Relaxed structures: SiC

In SiC, every Si atom was replaced by Mo, Sn or Ta. Each began in the structure of SiC, and the atoms and the lattice relaxed within its symmetry.

MoC (P63mc), unstable to distortion according to a learned potential, relaxed in PBE (GPAW):
{"group": "P6_3mc", "cell": {"a": 3.544, "c": 17.376}, "sites": [["C", "2a", 0, 0, 0.1065], ["C", "2b", "1/3", "2/3", 0.3626], ["C", "2b", "1/3", "2/3", 0.7302], ["C", "2b", "1/3", "2/3", 0.9862], ["Mo", "2a", 0, 0, 0.4832], ["Mo", "2b", "1/3", "2/3", 0.2415], ["Mo", "2b", "1/3", "2/3", 0.6088], ["Mo", "2b", "1/3", "2/3", 0.857]]}
